Relaxed structures from a DFT study of P on Se's site in As2Se3 (P21/c)

They can include metastable forms and reference structures, such as a clean host or a free molecule. Learned potentials proposed many of the starting structures, and made any amorphous part.

A periodic cell (As24PSe35, atomic moments summing to 0.6 μB), relaxed in r2SCAN+rVV10:
60
Lattice="0 9.9959 0 0.1042 0 12.0943 12.9675 0 0.0064" pbc="T T T"
As 3.822 6.715 0.132
As 8.172 6.694 0.157
As 12.479 6.707 0.161
Se 0.157 8.772 1.191
Se 4.467 8.761 1.19
Se 8.837 8.758 1.175
Se 1.92 1.997 1.491
Se 6.258 1.998 1.489
Se 10.572 2.019 1.509
Se 2.301 5.88 1.86
Se 6.626 5.878 1.867
Se 10.989 5.878 1.902
As 1.713 7.988 2.875
As 6.053 7.995 2.861
As 10.369 7.998 2.885
As 0.519 3.025 3.21
As 4.834 3.007 3.2
As 9.172 3.065 3.225
Se 4.257 0.884 4.2
Se 8.598 0.934 4.205
Se 12.886 0.907 4.211
Se 0.319 6.962 4.613
Se 4.645 7.001 4.593
Se 8.921 6.988 4.558
Se 2.095 3.788 4.881
Se 6.385 3.793 4.883
Se 10.727 3.835 4.926
As 2.742 1.728 5.918
As 7.066 1.743 5.917
As 11.4 1.768 5.939
As 10.35 8.121 6.205
As 1.684 8.193 6.239
As 6.06 8.219 6.19
Se 2.436 6.144 7.23
Se 6.751 6.163 7.213
Se 4.151 2.93 7.534
Se 8.456 2.958 7.538
Se 12.806 2.984 7.538
P 10.601 6.177 7.458
Se 0.107 8.954 7.911
Se 4.57 9.056 7.926
Se 8.839 9.139 7.861
As 8.344 6.996 8.835
As 12.364 6.816 8.861
As 3.974 6.931 8.912
As 11.393 1.962 9.243
As 2.745 1.913 9.252
As 7.063 1.93 9.259
Se 2.149 4.033 10.242
Se 6.478 4.047 10.252
Se 10.798 4.066 10.274
Se 2.529 7.916 10.61
Se 6.891 7.92 10.663
Se 11.12 7.884 10.671
Se 4.307 1.153 10.94
Se 8.645 1.157 10.93
Se 12.932 1.154 10.929
As 0.634 3.205 11.964
As 4.961 3.212 11.971
As 9.27 3.212 11.984

A periodic cell (As48PSe71, charge -1), relaxed in r2SCAN+rVV10:
120
Lattice="0.1042 9.9959 12.0943 -0.1042 9.9959 -12.0943 -12.9675 9.9959 -0.0064" pbc="T T T"
Se -2.511 12.032 -10.619
Se -6.452 15.895 -10.262
As -11.379 18.008 -9.256
As -3.912 13.047 -8.891
Se -4.507 10.921 -7.907
Se -0.205 10.922 -7.902
Se -12.772 17.008 -7.518
Se -8.4 17.004 -7.504
Se -6.703 13.797 -7.229
Se -2.374 13.838 -7.194
As -6.031 11.745 -6.192
As -1.705 11.774 -6.174
As -10.343 21.73 -6.188
As -2.741 8.24 -5.926
As -11.351 18.223 -5.926
As -6.945 18.205 -5.907
Se -2.08 6.194 -4.872
Se -6.263 16.142 -4.905
Se -10.695 16.179 -4.872
P -2.419 16.256 -4.801
Se -8.965 12.96 -4.583
Se -4.639 12.969 -4.58
Se -0.295 12.985 -4.576
Se -8.947 22.948 -4.577
Se -4.251 9.085 -4.201
Se -12.871 19.078 -4.213
Se -8.502 19.056 -4.217
Se -4.288 19.13 -4.197
As -4.542 16.892 -3.329
As -0.781 16.888 -3.282
As -4.845 6.971 -3.201
As -0.501 6.971 -3.206
As -9.088 16.95 -3.211
As -10.367 11.952 -2.851
As -6.047 11.967 -2.853
As -1.711 11.984 -2.861
As -10.351 21.936 -2.85
As -6.02 21.932 -2.844
Se -2.295 4.089 -1.858
Se -10.954 14.074 -1.862
Se -6.633 14.091 -1.866
Se -2.304 14.101 -1.856
Se -10.944 24.061 -1.866
Se -6.255 7.978 -1.482
Se -1.901 7.983 -1.48
Se -10.515 17.96 -1.5
Se -6.265 18.002 -1.481
Se -1.99 17.989 -1.435
Se -0.152 1.182 -1.178
Se -8.798 11.186 -1.173
Se -4.467 11.201 -1.185
Se -0.162 11.191 -1.174
Se -8.782 21.161 -1.179
Se -4.449 21.176 -1.164
As -3.81 3.25 -0.132
As -12.47 13.235 -0.141
As -8.137 13.247 -0.141
As -3.83 13.26 -0.139
As -12.457 23.239 -0.141
As -8.136 23.221 -0.139
As -0.509 6.749 0.124
As -4.844 6.754 0.112
As -9.121 16.773 0.135
As -4.925 16.785 0.064
As -0.558 16.758 0.111
As -9.176 26.74 0.126
Se -4.191 8.81 1.143
Se -8.518 8.791 1.187
Se -12.808 18.786 1.174
Se -8.591 18.82 1.238
Se -4.244 18.792 1.205
Se -12.845 28.792 1.174
Se -11.072 12.016 1.467
Se -6.737 12.018 1.461
Se -2.429 12.029 1.459
Se -11.07 22.004 1.463
Se -6.739 22.003 1.468
Se -2.037 5.919 1.835
Se -10.681 15.875 1.828
Se -6.408 15.913 1.848
Se -10.686 25.886 1.847
Se -2.034 15.901 1.862
As -6.922 8.013 2.844
As -2.635 8.038 2.836
As -2.651 18.017 2.839
As -11.277 17.968 2.867
As -6.98 18.015 2.863
As -12.464 13.038 3.197
As -8.143 13.025 3.19
As -3.826 13.039 3.193
As -12.477 23.01 3.192
As -8.154 23.006 3.188
Se -8.723 10.901 4.183
Se -4.41 10.915 4.179
Se -0.099 10.894 4.188
Se -8.749 20.889 4.19
Se -4.04 7.025 4.534
Se -12.72 16.965 4.59
Se -8.377 16.993 4.6
Se -4.043 17.009 4.582
Se -10.882 13.794 4.868
Se -6.576 13.799 4.869
Se -2.249 13.797 4.868
Se -10.908 23.79 4.865
As -5.923 11.739 5.907
As -1.613 11.731 5.911
As -10.263 21.733 5.909
As -2.632 8.236 6.174
As -11.346 18.211 6.196
As -6.982 18.231 6.182
Se -10.648 16.167 7.234
Se -6.31 16.183 7.228
Se -4.529 12.966 7.517
Se -0.213 12.966 7.512
Se -12.873 19.02 7.895
Se -8.492 19.072 7.906
As -9.088 16.952 8.897
As -1.619 11.959 9.243
Se -6.516 14.063 10.236
Se -10.485 17.955 10.628

A periodic cell (As48PSe71, charge +1), relaxed in r2SCAN+rVV10:
120
Lattice="0.1042 9.9959 12.0943 -0.1042 9.9959 -12.0943 -12.9675 9.9959 -0.0064" pbc="T T T"
Se -2.53 12.009 -10.615
Se -6.408 15.908 -10.215
As -11.395 18.018 -9.284
As -3.952 13.008 -8.897
Se -4.522 10.893 -7.887
Se -0.215 10.897 -7.885
Se -12.796 17.011 -7.548
Se -8.454 17.02 -7.544
Se -6.716 13.771 -7.239
Se -2.412 13.795 -7.201
As -6.029 11.743 -6.166
As -1.712 11.754 -6.158
As -10.341 21.746 -6.179
As -11.393 18.243 -5.958
As -2.742 8.265 -5.912
As -7.074 18.257 -5.947
P -1.886 16.435 -5.018
Se -2.095 6.207 -4.866
Se -10.744 16.172 -4.935
Se -6.456 16.187 -4.894
Se -8.976 12.958 -4.581
Se -4.638 12.992 -4.58
Se -0.306 13 -4.583
Se -8.946 22.956 -4.57
Se -4.236 9.104 -4.174
Se -12.878 19.083 -4.211
Se -8.588 19.076 -4.216
Se -4.348 19.097 -4.134
As -9.156 16.925 -3.29
As -4.797 6.983 -3.162
As -0.502 6.969 -3.21
As -4.932 16.952 -3.2
As -0.47 17.009 -3.192
As -6.027 11.969 -2.85
As -1.714 11.988 -2.859
As -10.368 11.971 -2.832
As -10.36 21.941 -2.85
As -6.034 21.972 -2.85
Se -6.628 14.086 -1.858
Se -2.283 14.108 -1.87
Se -2.311 4.116 -1.838
Se -10.965 14.089 -1.841
Se -10.928 24.059 -1.848
Se -10.577 17.928 -1.537
Se -1.977 17.903 -1.514
Se -6.209 7.99 -1.443
Se -1.862 7.986 -1.438
Se -6.294 17.952 -1.431
Se -0.183 1.193 -1.185
Se -8.792 11.192 -1.166
Se -4.447 11.207 -1.181
Se -0.161 11.185 -1.178
Se -8.781 21.153 -1.179
Se -4.453 21.196 -1.184
As -3.819 3.251 -0.121
As -12.488 13.224 -0.127
As -8.123 13.235 -0.126
As -3.803 13.266 -0.147
As -12.456 23.227 -0.14
As -8.136 23.2 -0.122
As -9.18 16.672 -0.013
As -0.472 6.732 0.138
As -0.553 16.719 0.117
As -9.128 26.729 0.148
As -4.808 6.759 0.151
As -4.862 16.741 0.156
Se -12.871 28.778 1.137
Se -8.486 8.796 1.179
Se -4.151 8.821 1.18
Se -12.638 18.774 1.166
Se -4.202 18.803 1.167
Se -8.901 18.727 1.381
Se -11.093 11.987 1.467
Se -6.721 12.019 1.474
Se -2.413 12.046 1.466
Se -6.746 21.939 1.465
Se -11.07 21.993 1.469
Se -10.624 15.716 1.726
Se -10.681 25.892 1.84
Se -1.972 5.945 1.882
Se -6.437 15.92 1.851
Se -2.066 15.902 1.854
As -10.948 17.92 2.647
As -6.915 8.035 2.849
As -2.625 18.032 2.843
As -2.587 8.069 2.868
As -6.985 17.989 2.913
As -12.485 13.002 3.201
As -8.143 13.007 3.2
As -3.816 13.067 3.19
As -12.48 22.997 3.193
As -8.165 22.951 3.182
Se -8.73 10.892 4.194
Se -4.396 10.947 4.183
Se -0.122 10.896 4.209
Se -8.737 20.843 4.223
Se -3.986 7.116 4.609
Se -4.052 17.043 4.571
Se -8.294 16.98 4.657
Se -10.886 23.768 4.848
Se -10.898 13.793 4.855
Se -6.59 13.805 4.878
Se -2.24 13.844 4.855
Se -0.267 6.667 5.372
As -5.914 11.757 5.912
As -1.617 11.793 5.922
As -10.284 21.725 5.925
As -2.679 8.434 6.235
As -11.453 18.171 6.248
As -6.891 18.273 6.236
Se -6.252 16.198 7.249
Se -10.538 16.184 7.281
Se -4.532 12.995 7.52
Se -0.205 13.013 7.522
Se -8.432 19.115 7.907
Se -12.622 19.167 8.065
As -8.97 16.989 8.921
As -1.632 12.004 9.233
Se -6.53 14.08 10.259
Se -10.403 17.965 10.644

A periodic cell (As48PSe71, atomic moments summing to 0.5 μB), relaxed in r2SCAN+rVV10:
120
Lattice="0.1042 9.9959 12.0943 -0.1042 9.9959 -12.0943 -12.9675 9.9959 -0.0064" pbc="T T T"
Se -2.521 12.032 -10.602
Se -6.469 15.902 -10.26
As -11.383 18.015 -9.254
As -3.919 13.062 -8.875
Se -4.49 10.93 -7.895
Se -0.209 10.915 -7.889
Se -12.777 17.008 -7.517
Se -8.455 17.006 -7.526
Se -6.692 13.804 -7.225
Se -2.353 13.853 -7.19
As -6.023 11.755 -6.183
As -1.701 11.789 -6.163
As -10.347 21.744 -6.183
As -2.74 8.248 -5.91
As -11.377 18.24 -5.925
As -7.055 18.239 -5.935
Se -2.084 6.193 -4.87
Se -10.723 16.187 -4.877
Se -6.382 16.185 -4.894
P -2.445 16.203 -4.678
Se -8.96 12.97 -4.579
Se -4.643 12.986 -4.573
Se -0.301 13.014 -4.567
Se -8.953 22.967 -4.576
Se -4.239 19.134 -4.253
Se -4.254 9.093 -4.192
Se -12.885 19.089 -4.203
Se -8.555 19.085 -4.203
As -0.703 16.891 -3.261
As -4.797 17.011 -3.261
As -4.843 6.971 -3.203
As -0.511 6.975 -3.204
As -9.146 16.964 -3.211
As -10.363 11.96 -2.85
As -1.712 11.991 -2.85
As -6.044 11.97 -2.85
As -10.357 21.956 -2.849
As -6.03 21.964 -2.843
Se -2.296 4.096 -1.852
Se -10.957 14.077 -1.856
Se -10.944 24.073 -1.85
Se -6.63 14.084 -1.849
Se -2.304 14.096 -1.829
Se -6.253 7.978 -1.48
Se -1.914 7.983 -1.476
Se -10.555 17.971 -1.484
Se -6.21 17.974 -1.458
Se -1.968 17.928 -1.447
Se -0.147 1.181 -1.179
Se -8.792 11.183 -1.179
Se -4.461 11.192 -1.186
Se -0.154 11.193 -1.174
Se -8.785 21.178 -1.178
Se -4.459 21.181 -1.17
As -3.805 3.247 -0.129
As -12.469 13.229 -0.133
As -8.144 13.236 -0.129
As -3.83 13.237 -0.118
As -12.454 23.234 -0.127
As -8.133 23.23 -0.131
As -4.851 6.75 0.114
As -0.526 6.748 0.123
As -9.168 16.738 0.121
As -4.827 16.739 0.138
As -0.529 16.733 0.139
As -9.187 26.737 0.119
Se -8.532 8.795 1.17
Se -4.203 8.803 1.16
Se -12.828 18.787 1.179
Se -8.527 18.787 1.18
Se -4.175 18.793 1.184
Se -12.854 28.79 1.172
Se -11.075 12.005 1.474
Se -6.745 12.006 1.47
Se -2.428 12.01 1.475
Se -11.063 22 1.473
Se -6.736 22.008 1.475
Se -2.037 5.906 1.839
Se -10.686 15.895 1.84
Se -6.36 15.901 1.849
Se -2.031 15.886 1.874
Se -10.691 25.89 1.851
As -6.951 8.021 2.834
As -2.643 8.022 2.838
As -11.284 17.998 2.864
As -6.946 18.016 2.85
As -2.613 18.009 2.862
As -12.468 13.028 3.203
As -8.149 13.015 3.2
As -3.829 13.022 3.206
As -12.474 23.006 3.199
As -8.152 23.011 3.197
Se -8.732 10.892 4.192
Se -4.413 10.902 4.197
Se -0.092 10.888 4.197
Se -8.735 20.892 4.195
Se -4.053 6.992 4.538
Se -12.692 16.973 4.59
Se -8.354 17.012 4.575
Se -4.034 17.015 4.586
Se -10.888 13.803 4.867
Se -6.58 13.802 4.869
Se -2.252 13.789 4.876
Se -10.901 23.789 4.867
As -1.602 11.732 5.92
As -5.922 11.751 5.917
As -10.252 21.736 5.914
As -2.624 8.147 6.169
As -11.32 18.222 6.202
As -6.972 18.24 6.187
Se -10.623 16.171 7.218
Se -6.307 16.185 7.22
Se -4.53 12.986 7.52
Se -0.207 12.968 7.519
Se -12.873 19.028 7.887
Se -8.489 19.085 7.904
As -9.071 16.958 8.891
As -1.613 11.967 9.248
Se -6.519 14.086 10.243
Se -10.487 17.953 10.615

A periodic cell (As24PSe35, charge +1), relaxed in r2SCAN+rVV10:
60
Lattice="0 9.9959 0 0.1042 0 12.0943 12.9675 0 0.0064" pbc="T T T"
As 3.858 6.698 0.104
As 8.145 6.7 0.178
As 12.428 6.738 0.247
Se 4.503 8.771 1.133
Se 0.137 8.817 1.196
Se 8.782 8.784 1.192
Se 1.892 1.981 1.484
Se 6.272 2.033 1.49
Se 10.547 2.098 1.519
Se 2.331 5.908 1.823
Se 6.633 5.908 1.91
Se 10.923 5.92 1.977
As 1.827 8.062 2.766
As 6.035 8.047 2.856
As 10.295 8.046 2.929
As 0.494 3.026 3.194
As 4.813 3.009 3.188
As 9.176 3.177 3.243
Se 4.244 0.876 4.175
Se 12.804 0.93 4.204
Se 8.58 1.03 4.182
Se 0.463 6.977 4.516
Se 4.599 7.013 4.564
Se 8.857 7.037 4.648
Se 2.07 3.761 4.874
Se 6.325 3.83 4.887
Se 10.741 3.941 4.943
As 2.724 1.697 5.898
As 7.046 1.794 5.913
As 11.352 1.849 5.934
As 1.951 8.034 6.091
As 10.021 8.599 6.103
As 5.966 8.245 6.202
P 11.61 7.057 6.94
Se 6.62 6.17 7.218
Se 2.425 6.027 7.252
Se 4.141 2.875 7.52
Se 8.435 3.013 7.53
Se 12.809 2.999 7.537
Se 12.978 8.735 7.686
Se 4.442 9.033 7.937
Se 8.677 9.104 8.003
As 3.962 6.885 8.929
As 8.202 6.898 8.886
As 12.36 6.722 9.118
As 11.364 1.993 9.222
As 2.762 1.876 9.26
As 7.057 1.985 9.263
Se 2.159 4 10.233
Se 10.788 4.11 10.227
Se 6.453 4.095 10.254
Se 2.517 7.885 10.621
Se 6.839 7.889 10.645
Se 11.063 7.918 10.722
Se 12.874 1.139 10.911
Se 4.35 1.154 10.935
Se 8.641 1.226 10.942
As 0.62 3.176 11.942
As 4.949 3.221 11.975
As 9.262 3.285 11.981

A periodic cell (As24PSe35, charge +1), relaxed in r2SCAN+rVV10:
60
Lattice="0 9.9959 0 0.1042 0 12.0943 12.9675 0 0.0064" pbc="T T T"
As 3.858 6.791 0.033
As 8.132 6.755 0.033
As 12.466 6.594 0.051
Se 8.839 8.795 1.042
Se 0.094 8.683 1.079
Se 4.482 8.821 1.134
Se 10.302 2.068 1.493
Se 1.86 1.927 1.629
Se 6.406 1.929 1.603
Se 10.877 5.84 1.751
Se 2.393 5.9 1.775
Se 6.589 5.924 1.75
As 1.743 8.017 2.721
As 6.064 8.04 2.787
As 10.309 7.965 2.761
As 8.524 2.945 2.869
As 4.75 2.954 3.237
As 0.611 3.224 3.256
Se 4.256 0.823 4.249
Se 8.695 1.106 4.342
Se 12.607 1.301 4.346
Se 8.775 6.981 4.376
Se 0.423 6.989 4.474
Se 4.637 7.077 4.514
Se 2.289 3.825 4.889
Se 6.272 3.849 4.875
Se 11.182 4.627 5.295
As 2.731 1.711 5.95
As 6.983 1.829 5.961
As 10.338 7.883 6.019
As 1.718 8.226 6.129
As 6.054 8.269 6.139
As 11.42 2.357 6.182
Se 2.504 6.192 7.14
Se 6.611 6.177 7.149
P 10.59 5.839 7.19
Se 4.127 2.907 7.585
Se 8.337 3.051 7.558
Se 0.143 2.978 7.815
Se 13.009 8.824 7.77
Se 9.013 8.884 7.794
Se 4.544 9.131 7.859
As 12.5 6.602 8.608
As 8.192 6.855 8.836
As 3.97 7.006 8.858
As 6.967 1.95 9.239
As 11.548 1.879 9.32
As 2.816 1.85 9.352
Se 6.391 4.088 10.231
Se 10.923 4.011 10.268
Se 2.312 3.975 10.412
Se 11.196 7.672 10.404
Se 2.494 7.961 10.549
Se 6.866 8.014 10.53
Se 8.6 1.191 10.849
Se 4.443 1.129 11.013
Se 12.998 1.08 11.049
As 9.231 3.288 11.815
As 4.978 3.256 11.986
As 0.669 3.148 12.052

A periodic cell (As24PSe35, charge +1), relaxed in HSE06:
60
Lattice="0 9.9959 0 0.1042 0 12.0943 12.9675 0 0.0064" pbc="T T T"
As 12.465 6.728 0.124
As 8.135 6.748 0.191
Se 0.32 8.762 1.114
Se 8.787 8.822 1.15
Se 4.051 8.702 1.36
Se 1.877 2.016 1.464
Se 6.244 1.988 1.468
Se 10.559 2.077 1.469
Se 2.324 5.72 1.674
Se 6.544 5.979 1.865
Se 10.96 5.978 1.862
As 2.007 7.91 2.588
As 10.36 8.101 2.827
As 5.963 8.042 2.886
As 0.497 3.016 3.19
As 4.822 2.966 3.177
As 9.157 3.082 3.177
Se 4.249 0.878 4.215
Se 12.84 0.947 4.215
Se 8.592 0.982 4.185
Se 4.68 7.039 4.631
Se 8.97 7.192 4.582
Se 2.091 3.772 4.828
Se 6.35 3.784 4.846
Se 10.686 3.862 4.86
Se 12.693 6.692 5.381
As 2.708 1.746 5.9
As 7.071 1.773 5.894
As 11.361 1.836 5.915
As 1.493 8.176 6.241
As 6.071 8.296 6.212
As 10.281 8.464 6.223
P 11.179 6.479 7.065
Se 2.424 6.185 7.213
Se 6.685 6.211 7.199
Se 4.112 2.918 7.508
Se 8.438 2.985 7.504
Se 12.775 3.022 7.507
Se 4.528 9.092 7.879
Se 8.733 9.093 7.96
Se 0.37 9.166 8.076
As 4.008 6.947 8.817
As 8.201 6.949 8.897
As 12.606 7.026 8.881
As 7.082 1.959 9.234
As 11.379 2.015 9.218
As 2.738 1.948 9.256
Se 10.814 4.101 10.245
Se 2.172 4.048 10.263
Se 6.482 4.043 10.253
Se 2.567 7.895 10.551
Se 11.162 7.91 10.607
Se 6.833 7.892 10.661
Se 4.315 1.177 10.913
Se 8.668 1.218 10.887
Se 12.91 1.202 10.897
As 0.618 3.225 11.936
As 9.286 3.259 11.935
As 4.981 3.203 11.957
As 3.924 6.656 12.092

A periodic cell (As24PSe35, charge -1), relaxed in HSE06:
60
Lattice="0 9.9959 0 0.1042 0 12.0943 12.9675 0 0.0064" pbc="T T T"
As 8.051 6.82 0.069
As 12.428 6.774 0.133
As 3.869 6.808 0.164
Se 0.152 8.793 1.189
Se 8.737 8.811 1.191
Se 4.411 8.833 1.272
Se 1.89 2.071 1.477
Se 6.239 2.079 1.476
Se 10.55 2.119 1.476
Se 2.303 5.929 1.827
Se 6.571 5.964 1.835
Se 10.932 5.965 1.856
As 10.303 8.059 2.845
As 1.693 7.999 2.864
As 6.028 8.039 2.88
As 0.517 3.075 3.209
As 4.835 3.056 3.197
As 9.177 3.112 3.215
Se 4.251 0.943 4.181
Se 8.582 0.99 4.172
Se 12.876 0.969 4.185
Se 0.31 6.999 4.592
Se 4.683 7.034 4.636
Se 8.931 7.049 4.552
Se 2.086 3.801 4.884
Se 6.37 3.812 4.886
Se 10.716 3.848 4.911
As 2.732 1.739 5.889
As 7.058 1.759 5.883
As 11.374 1.779 5.902
As 1.672 8.184 6.23
As 6.133 8.19 6.226
As 10.338 8.21 6.193
Se 6.836 6.146 7.22
Se 2.402 6.17 7.263
P 10.63 6.239 7.318
Se 4.122 2.897 7.525
Se 8.437 2.922 7.526
Se 12.778 2.94 7.521
Se 0.102 8.957 7.884
Se 4.583 9.028 7.897
Se 8.811 9.098 7.905
As 8.554 6.882 8.782
As 12.29 6.859 8.816
As 3.988 6.943 8.907
As 11.377 1.968 9.242
As 2.745 1.902 9.259
As 7.075 1.91 9.265
Se 2.149 4.019 10.216
Se 6.469 4.031 10.219
Se 10.809 4.084 10.231
Se 2.582 7.938 10.612
Se 6.834 8.009 10.6
Se 11.119 7.964 10.654
Se 4.305 1.175 10.94
Se 8.65 1.215 10.946
Se 12.916 1.199 10.93
As 0.628 3.249 11.932
As 4.957 3.241 11.933
As 9.27 3.289 11.936

A periodic cell (As24PSe35, net moment 1 μB), relaxed in HSE06:
60
Lattice="0 9.9959 0 0.1042 0 12.0943 12.9675 0 0.0064" pbc="T T T"
As 3.807 6.744 0.147
As 8.164 6.748 0.158
As 12.464 6.738 0.168
Se 0.16 8.789 1.177
Se 4.442 8.789 1.181
Se 8.811 8.803 1.168
Se 1.903 2.036 1.476
Se 6.243 2.056 1.476
Se 10.548 2.085 1.491
Se 2.283 5.908 1.846
Se 6.613 5.937 1.841
Se 10.954 5.94 1.882
As 1.705 8.01 2.848
As 6.032 8.039 2.831
As 10.354 8.054 2.851
As 4.837 3.04 3.193
As 0.524 3.05 3.196
As 9.181 3.108 3.221
Se 4.261 0.935 4.188
Se 8.588 0.999 4.195
Se 12.881 0.959 4.203
Se 8.94 7.052 4.537
Se 0.321 7.006 4.582
Se 4.662 7.047 4.576
Se 2.091 3.785 4.869
Se 6.38 3.812 4.871
Se 10.74 3.843 4.912
As 2.74 1.739 5.895
As 7.058 1.776 5.901
As 11.385 1.782 5.921
As 1.67 8.201 6.22
As 6.053 8.242 6.179
As 10.349 8.164 6.189
Se 2.398 6.169 7.222
Se 6.767 6.203 7.191
P 10.569 6.223 7.439
Se 4.124 2.915 7.522
Se 8.434 2.966 7.526
Se 12.784 2.965 7.528
Se 8.841 9.168 7.828
Se 0.097 8.946 7.889
Se 4.539 9.031 7.896
As 12.342 6.846 8.845
As 8.35 7.042 8.798
As 3.944 6.931 8.891
As 11.387 1.971 9.242
As 2.751 1.913 9.253
As 7.064 1.95 9.253
Se 2.157 4.021 10.229
Se 6.475 4.052 10.239
Se 10.814 4.071 10.257
Se 2.537 7.908 10.605
Se 6.908 7.928 10.638
Se 11.139 7.896 10.664
Se 4.322 1.173 10.921
Se 8.643 1.199 10.915
Se 12.927 1.181 10.916
As 0.639 3.218 11.937
As 4.96 3.227 11.942
As 9.273 3.248 11.949

A periodic cell (As24PSe35, charge +1), relaxed in DD-RSH-CAM:
60
Lattice="0 9.9959 0 0.1042 0 12.0943 12.9675 0 0.0064" pbc="T T T"
As 3.821 6.657 0.001
As 12.466 6.729 0.125
As 8.135 6.749 0.192
Se 0.319 8.763 1.116
Se 8.787 8.823 1.15
Se 4.051 8.703 1.362
Se 1.875 2.013 1.463
Se 6.243 1.987 1.468
Se 10.557 2.076 1.468
Se 2.322 5.72 1.673
Se 6.543 5.982 1.866
Se 10.96 5.98 1.862
As 2.006 7.909 2.588
As 10.358 8.101 2.828
As 5.962 8.043 2.889
As 0.498 3.016 3.189
As 4.822 2.967 3.176
As 9.159 3.083 3.175
Se 4.248 0.88 4.215
Se 12.839 0.949 4.215
Se 8.593 0.984 4.186
Se 4.681 7.038 4.633
Se 8.972 7.191 4.583
Se 2.091 3.773 4.826
Se 6.349 3.785 4.845
Se 10.687 3.864 4.857
Se 12.692 6.691 5.382
As 2.707 1.748 5.899
As 7.071 1.775 5.893
As 11.36 1.838 5.914
As 1.492 8.175 6.241
As 6.071 8.295 6.214
As 10.282 8.461 6.224
P 11.18 6.474 7.065
Se 2.425 6.186 7.214
Se 6.684 6.21 7.201
Se 4.111 2.919 7.508
Se 8.436 2.986 7.503
Se 12.773 3.024 7.506
Se 4.529 9.09 7.88
Se 8.733 9.092 7.959
Se 0.37 9.168 8.076
As 4.008 6.946 8.818
As 8.199 6.948 8.897
As 12.606 7.028 8.883
As 7.084 1.959 9.233
As 11.381 2.015 9.218
As 2.74 1.947 9.255
Se 10.814 4.1 10.245
Se 2.171 4.046 10.262
Se 6.482 4.042 10.252
Se 2.571 7.896 10.554
Se 11.162 7.911 10.608
Se 6.833 7.891 10.661
Se 4.315 1.177 10.912
Se 8.669 1.216 10.885
Se 12.91 1.2 10.896
As 0.618 3.223 11.935
As 9.285 3.257 11.934
As 4.981 3.201 11.955

A periodic cell (As24PSe35, charge -1), relaxed in DD-RSH-CAM:
60
Lattice="0 9.9959 0 0.1042 0 12.0943 12.9675 0 0.0064" pbc="T T T"
As 8.052 6.823 0.07
As 12.429 6.776 0.134
As 3.869 6.81 0.165
Se 0.152 8.793 1.191
Se 8.736 8.812 1.192
Se 4.411 8.834 1.274
Se 1.889 2.07 1.476
Se 6.237 2.078 1.476
Se 10.549 2.118 1.476
Se 2.304 5.932 1.828
Se 6.572 5.966 1.835
Se 10.933 5.968 1.856
As 10.301 8.059 2.847
As 1.692 8 2.864
As 6.026 8.039 2.881
As 0.518 3.076 3.208
As 4.837 3.057 3.196
As 9.179 3.112 3.214
Se 4.251 0.945 4.181
Se 8.581 0.992 4.172
Se 12.876 0.97 4.185
Se 0.311 6.999 4.592
Se 4.684 7.032 4.637
Se 8.932 7.048 4.553
Se 2.086 3.802 4.882
Se 6.37 3.814 4.885
Se 10.716 3.849 4.909
As 2.731 1.741 5.888
As 7.058 1.761 5.882
As 11.374 1.78 5.901
As 1.672 8.182 6.231
As 6.134 8.188 6.227
As 10.338 8.208 6.195
Se 6.836 6.145 7.223
Se 2.402 6.169 7.264
P 10.629 6.234 7.318
Se 4.121 2.897 7.524
Se 8.436 2.923 7.526
Se 12.777 2.941 7.52
Se 0.103 8.955 7.885
Se 4.584 9.025 7.898
Se 8.81 9.098 7.905
As 8.552 6.884 8.783
As 12.288 6.859 8.817
As 3.986 6.942 8.908
As 11.378 1.968 9.242
As 2.746 1.901 9.259
As 7.077 1.909 9.264
Se 2.148 4.017 10.215
Se 6.468 4.029 10.219
Se 10.809 4.082 10.23
Se 2.583 7.94 10.613
Se 6.837 8.011 10.599
Se 11.121 7.966 10.655
Se 4.305 1.173 10.939
Se 8.651 1.214 10.944
Se 12.916 1.198 10.929
As 0.627 3.247 11.931
As 4.957 3.239 11.932
As 9.27 3.288 11.935

A periodic cell (As24PSe35, net moment 1 μB), relaxed in DD-RSH-CAM:
60
Lattice="0 9.9959 0 0.1042 0 12.0943 12.9675 0 0.0064" pbc="T T T"
As 3.807 6.747 0.148
As 8.164 6.75 0.157
As 12.465 6.74 0.17
Se 0.16 8.791 1.179
Se 4.441 8.791 1.183
Se 8.811 8.803 1.17
Se 1.901 2.034 1.475
Se 6.241 2.055 1.476
Se 10.546 2.083 1.491
Se 2.284 5.909 1.847
Se 6.613 5.939 1.841
Se 10.954 5.942 1.882
As 1.705 8.011 2.848
As 6.031 8.039 2.832
As 10.354 8.054 2.852
As 4.838 3.041 3.193
As 0.525 3.051 3.196
As 9.182 3.108 3.22
Se 4.261 0.937 4.188
Se 8.588 1.001 4.195
Se 12.88 0.961 4.203
Se 8.942 7.051 4.538
Se 0.322 7.005 4.582
Se 4.663 7.046 4.577
Se 2.091 3.786 4.867
Se 6.38 3.814 4.87
Se 10.74 3.843 4.911
As 2.74 1.741 5.894
As 7.058 1.778 5.9
As 11.385 1.784 5.92
As 1.67 8.199 6.221
As 6.053 8.241 6.18
As 10.348 8.163 6.192
Se 2.398 6.168 7.223
Se 6.767 6.202 7.192
P 10.567 6.217 7.438
Se 4.123 2.916 7.522
Se 8.433 2.967 7.526
Se 12.783 2.967 7.527
Se 8.84 9.167 7.831
Se 0.098 8.944 7.889
Se 4.539 9.03 7.896
As 12.339 6.847 8.845
As 8.35 7.041 8.797
As 3.942 6.931 8.892
As 11.388 1.971 9.241
As 2.753 1.912 9.252
As 7.065 1.95 9.253
Se 2.156 4.02 10.228
Se 6.475 4.05 10.239
Se 10.813 4.069 10.257
Se 2.538 7.91 10.606
Se 6.912 7.931 10.636
Se 11.141 7.898 10.666
Se 4.322 1.172 10.92
Se 8.644 1.197 10.913
Se 12.928 1.18 10.915
As 0.639 3.216 11.936
As 4.96 3.224 11.941
As 9.273 3.245 11.947
